Computed properties of Sc6BiO12 (R-3)

The starting structure is a calculated one from the Alexandria database (agm006122840).

The geometry is from r2SCAN (our DFT code, 500 eV cutoff) under symmetry constraints. Single-point runs followed with the hybrid HSE06 (our DFT code). Values from PBEsol (our DFT code) follow a separate relaxation.

Computing times, on virtual CPUs of a shared AMD EPYC server
Method | k-points | One run
r2SCAN (our DFT code) | 6×6×6 | 92 s on 1 CPU
r2SCAN (VASP) | 6×6×6 | not given
PBEsol (our DFT code) | 6×6×6 | 53 s on 1 CPU
r2SCAN+D3(BJ)-ATM (our DFT code) | 6×6×6 | 58 s on 1 CPU
HSE06 (our DFT code) | 6×6×6 | 90 s on 8 CPUs
HSEsol (our DFT code) | 6×6×6 | 62 s on 8 CPUs
One run is the wall time to compute the 19-atom cell from scratch, at fixed geometry with those k-points, plus any analysis of its bands, orbitals and charges, which differs between methods.

HSE06 tends to make a metal's bands too wide and its moments too large, so a GGA is often nearer to measurement. The density of states is a broadened average over interpolated bands, and can be 20% or more from the value at the Fermi level itself.

Property | Method and value
Formation energy (eV/atom) | r2SCAN gives −3.158, PBEsol gives −2.980
Volume per atom (Å³) | r2SCAN gives 11.78, PBEsol gives 11.65
Bulk modulus (GPa) | PBEsol gives 157
Density of states within 0.4 eV of E_F (states/eV per atom) | r2SCAN gives 0.57, HSE06 gives 0.43, PBEsol gives 0.56
Shear modulus (GPa) | PBEsol gives 60

It has no band gap in r2SCAN, and the states at the Fermi level are mainly O p. It has none in HSE06 or HSEsol either.

At 0 K, PBEsol finds no imaginary vibration at the zone centre.

The crystal is trigonal (R-3). Its primitive cell in extended XYZ format, in Å:
19
Lattice="4.7046 2.7162 2.9182 -4.7046 2.7162 2.9182 0 -5.4325 2.9182" pbc="T T T"
O -1.066 -3.988 3.97
O 1.066 3.988 4.785
O -2.92 2.917 3.97
O 2.92 -2.917 4.785
O 3.986 1.071 3.97
O -3.986 -1.071 4.785
O -1.118 1.526 5.319
O 1.118 -1.526 3.436
O 1.88 0.205 5.319
O -1.88 -0.205 3.436
O -0.763 -1.731 5.319
O 0.763 1.731 3.436
Sc -1.319 1.752 3.135
Sc 1.319 -1.752 5.619
Sc 2.177 0.266 3.135
Sc -2.177 -0.266 5.619
Sc -0.858 -2.018 3.135
Sc 0.858 2.018 5.619
Bi 0 0 0